Computed properties of MgSnCd4O6 (C2/m)

MgSnCd4O6 was built from MgSnZn4O6 (C2/m; itself made from MgZn2O3 by substitution) by replacing Zn by Cd.

How was it computed?
VASP relaxed the cell in PBEsol, with PBE PAW potentials (O, Mg, Cd, Sn_d), a 520 eV cutoff, Gaussian smearing of 0.1 eV. A copy was also relaxed with the machine-learned potential MACE-MPA-0.

Computing times, on virtual CPUs of a shared server
Method | k-points | One run
PBEsol (VASP) | 10×6×10 | 5.1 min on 16 CPUs
MACE-MPA-0 | n/a | 1 s on 1 CPU
One run is the wall time to compute the 12-atom cell from scratch, at fixed geometry with those k-points, plus any analysis of its bands, orbitals and charges, which differs between methods.

A machine-learned potential finds that this structure, once disturbed, distorts and gains at least 12 meV per atom. The density of states is a broadened average over interpolated bands, and can be 20% or more from the value at the Fermi level itself. The orbitals' densities at the program's own Fermi level add up to more than the PBEsol density of states. Two such values in three are over 10% too low, and some by half.

What does the calculation predict?
Property | PBEsol | MACE-MPA-0
Formation energy (eV/atom) | −1.295 | −1.362
Volume per atom (Å³) | 12.94 | 13.48
Bulk modulus (GPa) | n/a | 104
Density of states within 0.4 eV of E_F (states/eV per atom) | 0.10 | n/a

It has no band gap in PBEsol, and the states at the Fermi level are mainly O p and Sn s.

What is known of its stability?
At 0 K, MACE-MPA-0 finds it unstable, with imaginary vibration at the zone centre (down to 30i cm⁻¹).

Where are the atoms?
Monoclinic, C2/m (No. 12), with a = 17.180 Å, b = 3.306 Å, c = 5.808 Å, β = 109.7°
O 4i (0.0802, 0, 0.780), 4i (0.2550, 0, 0.261), 4i (0.5755, 0, 0.226)
Mg 2a (0, 0, 0)
Cd 4i (0.6685, 0, 0.008), 4i (0.1640, 0, 0.490)
Sn 2d (0, 1/2, 1/2)